Relaxed structures: CdHg4Te5

Films of CdHg4Te5 with (100) faces were cut to different thicknesses. Each has the bulk's composition, and bare surfaces. Indices refer to the conventional cell of the ordered crystal (I-4m2). On the cubic axes of the simpler crystal in which Cd and Hg aren't told apart, (100) is of the type {110}. The in-plane lattice was held at the bulk's, and all atoms relaxed.

The (100) surface of CdHg4Te5 (I-4m2), 4.6 Å film, relaxed in r2SCAN (VASP):
20
Lattice="4.6637 0 0 0 32.6843 0 0 0 15.3118" pbc="T T F"
Te 0 1.399 6.188
Te 0 20.969 6.224
Te 0 27.567 6.235
Te 0 7.921 6.27
Te 0 14.509 6.252
Cd 2.332 0.255 7.244
Hg 2.332 6.748 7.313
Hg 2.332 13.34 7.297
Hg 2.332 19.813 7.293
Hg 2.332 26.388 7.273
Hg 0 3.471 8.019
Hg 0 10.046 8.039
Hg 0 23.09 7.999
Hg 0 29.682 8.015
Cd 0 16.597 8.068
Te 2.332 24.263 9.041
Te 2.332 4.627 9.088
Te 2.332 11.224 9.076
Te 2.332 17.741 9.123
Te 2.332 30.852 9.06

The (100) surface of CdHg4Te5 (I-4m2), 4.6 Å film, relaxed in PBEsol (Quantum ESPRESSO):
20
Lattice="4.6314 0 0 0 32.3613 0 0 0 15.3118" pbc="T T F"
Te 0 1.387 6.19
Te 0 14.371 6.25
Te 0 20.762 6.218
Te 0 27.297 6.234
Te 0 7.843 6.27
Cd 2.316 0.252 7.244
Hg 2.316 6.675 7.307
Hg 2.316 13.212 7.294
Hg 2.316 19.611 7.279
Hg 2.316 26.125 7.266
Hg 0 3.43 8.033
Hg 0 9.945 8.046
Hg 0 22.856 8.005
Hg 0 29.393 8.017
Cd 0 16.432 8.068
Te 2.316 24.023 9.041
Te 2.316 4.581 9.094
Te 2.316 11.117 9.078
Te 2.316 17.568 9.122
Te 2.316 30.552 9.062

The (100) surface of CdHg4Te5 (I-4m2), 6.9 Å film, relaxed in r2SCAN (VASP):
30
Lattice="4.6637 0 0 0 32.6843 0 0 0 17.6236" pbc="T T F"
Te 0 1.627 6.27
Te 0 8.143 6.294
Te 0 14.712 6.318
Te 0 21.266 6.291
Te 0 27.806 6.294
Cd 2.332 0.27 6.971
Hg 2.332 6.783 7.009
Hg 2.332 13.358 7.039
Hg 2.332 19.909 7.002
Hg 2.332 26.448 7.009
Hg 0 2.883 8.812
Te 2.332 4.641 8.812
Hg 0 9.431 8.812
Te 2.332 11.188 8.812
Cd 0 16.062 8.812
Te 2.332 17.768 8.812
Hg 0 22.549 8.812
Te 2.332 24.305 8.812
Hg 0 29.091 8.812
Te 2.332 30.849 8.812
Hg 2.332 6.783 10.615
Hg 2.332 13.358 10.585
Hg 2.332 19.909 10.622
Hg 2.332 26.448 10.615
Cd 2.332 0.27 10.652
Te 0 8.143 11.33
Te 0 14.712 11.306
Te 0 21.266 11.333
Te 0 27.806 11.33
Te 0 1.627 11.354

The (100) surface of CdHg4Te5 (I-4m2), 6.9 Å film, relaxed in PBEsol (Quantum ESPRESSO):
30
Lattice="4.6314 0 0 0 32.3613 0 0 0 17.6236" pbc="T T F"
Te 0 1.612 6.285
Te 0 8.065 6.31
Te 0 14.575 6.33
Te 0 21.058 6.307
Te 0 27.539 6.308
Cd 2.316 0.267 6.997
Hg 2.316 6.711 7.026
Hg 2.316 19.707 7.019
Hg 2.316 26.187 7.024
Hg 2.316 13.229 7.054
Hg 0 2.857 8.812
Te 2.316 4.578 8.812
Hg 0 9.352 8.812
Te 2.316 11.069 8.812
Cd 0 15.901 8.812
Te 2.316 17.575 8.812
Hg 0 22.339 8.812
Te 2.316 24.055 8.812
Hg 0 28.813 8.812
Te 2.316 30.529 8.812
Cd 2.316 0.267 10.627
Hg 2.316 6.711 10.598
Hg 2.316 13.229 10.569
Hg 2.316 19.707 10.604
Hg 2.316 26.187 10.6
Te 0 1.612 11.339
Te 0 8.065 11.314
Te 0 14.575 11.293
Te 0 21.058 11.317
Te 0 27.539 11.316

The (100) surface of CdHg4Te5 (I-4m2), 9.2 Å film, relaxed in r2SCAN (VASP):
40
Lattice="4.6637 0 0 0 32.6843 0 0 0 19.9353" pbc="T T F"
Te 0 1.541 6.194
Te 0 8.045 6.196
Te 0 14.644 6.22
Te 0 21.119 6.202
Te 0 27.679 6.241
Hg 2.332 13.405 7.139
Cd 2.332 0.331 7.151
Hg 2.332 6.811 7.171
Hg 2.332 19.881 7.162
Hg 2.332 26.431 7.192
Hg 0 3.239 8.408
Hg 0 9.785 8.357
Hg 0 22.862 8.366
Cd 0 16.247 8.522
Hg 0 29.342 8.467
Te 2.332 4.754 9.022
Te 2.332 11.3 8.966
Te 2.332 17.812 9.007
Te 2.332 24.358 9.029
Te 2.332 30.914 8.981
Te 0 1.47 10.928
Te 0 8.016 10.906
Te 0 21.096 10.913
Te 0 14.572 10.954
Te 0 27.642 10.969
Cd 2.332 32.589 11.414
Hg 2.332 13 11.468
Hg 2.332 19.582 11.527
Hg 2.332 6.52 11.569
Hg 2.332 26.127 11.578
Hg 0 10.088 12.743
Hg 0 3.539 12.773
Cd 0 16.674 12.784
Hg 0 23.154 12.765
Hg 0 29.748 12.797
Te 2.332 4.777 13.733
Te 2.332 11.337 13.695
Te 2.332 17.883 13.741
Te 2.332 24.387 13.739
Te 2.332 30.986 13.716

The (100) surface of CdHg4Te5 (I-4m2), 9.2 Å film, relaxed in PBEsol (Quantum ESPRESSO):
40
Lattice="4.6314 0 0 0 32.3613 0 0 0 19.9353" pbc="T T F"
Te 0 1.55 6.228
Te 0 8.009 6.23
Te 0 20.945 6.245
Te 0 14.528 6.253
Te 0 27.436 6.261
Cd 2.316 0.33 7.161
Hg 2.316 6.764 7.161
Hg 2.316 13.284 7.157
Hg 2.316 19.699 7.166
Hg 2.316 26.185 7.181
Hg 0 3.15 8.503
Hg 0 9.629 8.482
Hg 0 22.571 8.495
Hg 0 29.018 8.542
Cd 0 16.066 8.575
Te 2.316 4.71 9.004
Te 2.316 11.19 8.971
Te 2.316 17.637 9.005
Te 2.316 24.124 9.017
Te 2.316 30.607 8.979
Te 0 1.457 10.93
Te 0 7.943 10.918
Te 0 20.89 10.931
Te 0 14.427 10.956
Te 0 27.371 10.964
Hg 2.316 6.391 11.44
Hg 2.316 12.838 11.393
Hg 2.316 19.331 11.432
Cd 2.316 32.246 11.36
Hg 2.316 25.809 11.453
Hg 0 3.518 12.77
Hg 0 10.005 12.754
Cd 0 16.511 12.774
Hg 0 22.944 12.775
Hg 0 29.464 12.778
Te 2.316 4.764 13.691
Te 2.316 11.256 13.674
Te 2.316 17.731 13.708
Te 2.316 24.189 13.705
Te 2.316 30.708 13.682
